YSc4Mn5 (P4/mmm)

This crystal was derived from YHf4Co5 (P4/mmm) by replacing Co by Mn, then replacing Hf by Sc.

How was it computed?
Structure relaxed by PBEsol in the program GPAW. Also run on that structure: r2SCAN (VASP). Relaxed separately: the machine-learned potential PET-OMat-S.

Computing times, on virtual CPUs of a shared Intel Xeon server
Method | k-points | One run
PBEsol (GPAW) | 10×10×2 | 7.9 min on 8 CPUs
r2SCAN (VASP) | 10×10×2 | not given
PET-OMat-S | n/a | under 1 s on 1 CPU
PBEsol+DMFT (w2dynamics) | 12×12×2 | not given
One run is the wall time to compute the 10-atom cell from scratch, at fixed geometry with those k-points, plus any analysis of its bands, orbitals and charges, which differs between methods. DMFT's k-points and times are for primitive cells, which can have fewer atoms, and one run covers its bands and all the iterations of its loop.

A machine-learned potential finds that this structure, once disturbed, distorts and gains at least 35 meV per atom. The formation energy's elemental references include antiferromagnetic fcc Mn. The density of states is a broadened average over interpolated bands, and can be 20% or more from the value at the Fermi level itself. The spins were started parallel, and another order may lie lower.

Where are the atoms?
The crystal is tetragonal (P4/mmm). Its primitive cell in fractional coordinates:
a, b, c = 3.214, 3.214, 16.426 Å; α, β, γ = 90°, 90°, 90°
Mn 0.5 0.5 0.5
Mn 0.5 0.5 0.12
Mn 0.5 0.5 0.88
Mn 0.5 0.5 0.3086
Mn 0.5 0.5 0.6914
Y 0 0 0
Sc 0 0 0.215
Sc 0 0 0.785
Sc 0 0 0.4036
Sc 0 0 0.5964

What is known of its stability?
At 0 K, PET-OMat-S finds almost no stiffness against one strain. In PBEsol it is unstable against its elements.

What does the calculation predict?
Method | Formation energy (eV/atom) | Spin moment per atom (μB) | Volume per atom (Å³) | Density of states at E_F (states/eV per atom)
PBEsol | 0.183 | 1.12 | 16.96 | 1.47
PET-OMat-S | 0.101 | n/a | 18.62 | n/a
r2SCAN | n/a | 1.42 | n/a | 1.20

It has no band gap in PBEsol. Dynamical mean-field theory (PBEsol+DMFT in w2dynamics; U = 6 eV and J = 0.76 eV on Mn d) describes the paramagnet at 600 K. Such results depend on U and J. The paramagnet is a metal whose carriers scatter strongly off the large moments of Mn, so no mass enhancement is given. It has unscreened d moments of up to 2.9 μB.